BaSrUCoO6 (F-43m)

This crystal was modelled from Ba2UCoO6 (Fm-3m) by replacing 50% of the Ba by Sr in an ordered pattern.

PBEsol: plane-wave DFT (our DFT code), gave the structure
MACE-MPA-0: machine-learned potential, relaxed for itself

Computing times, on virtual CPUs of a shared AMD EPYC server
Method | k-points | One run
PBEsol (our DFT code) | 7×7×7 | 30 s on 1 CPU
r2SCAN (our DFT code) | 7×7×7 | 93 s on 1 CPU
HSE06 (our DFT code) | 7×7×7 | 2.1 min on 12 CPUs
MACE-MPA-0 | n/a | under 1 s on 1 CPU
One run is the wall time to compute the 10-atom cell from scratch, at fixed geometry with those k-points, plus any analysis of its bands, orbitals and charges, which differs between methods.

A machine-learned potential finds that this structure, once disturbed, distorts and gains at least 12 meV per atom. PBEsol often misses the gap of magnetic compounds like this one. In compounds of U, Np and Pu the orbital moment opposes the spin and is usually the larger, so a spin moment doesn't compare with a measured moment. A false metallic state tends to favour parallel spins. Real UO2, for one, is an antiferromagnet, and NpO2 and PuO2 have no ordered moment. Spin-orbit coupling is strong in a 5f shell, and a method leaves it out unless its name or settings say otherwise. PBEsol: Without a Hubbard U, the 5f levels lie too near the Fermi level, and PBEsol's volumes for magnetic 5f compounds are typically 4 to 5% below the measured ones. Bulk BaSrUCoO6 was computed with parallel spins. At its relaxed geometry under PBEsol, the lower of two antiparallel starts ends about 55 meV per magnetic atom higher, and no other order was tried.

data_BaSrUCoO6
_symmetry_space_group_name_H-M 'F-43m'
_symmetry_Int_Tables_number 216
_cell_length_a 8.201
_cell_length_b 8.201
_cell_length_c 8.201
_cell_angle_alpha 90
_cell_angle_beta 90
_cell_angle_gamma 90
loop_
_atom_site_label
_atom_site_fract_x
_atom_site_fract_y
_atom_site_fract_z
O1 0 0 0.2532
Co1 0 0 0.5
Sr1 0.25 0.25 0.75
Ba1 0.25 0.25 0.25
U1 0 0 0

Method | Formation energy (eV/atom) | Spin moment per atom (μB) | Volume per atom (Å³) | Bulk modulus (GPa)
PBEsol | −2.643 | 0.30 | 13.79 | 135
MACE-MPA-0 | n/a | n/a | 14.77 | 104

In VASP, PBEsol converged to another spin state.

At 0 K, PBEsol finds it unstable, with imaginary vibration at the zone centre (down to 112i cm⁻¹).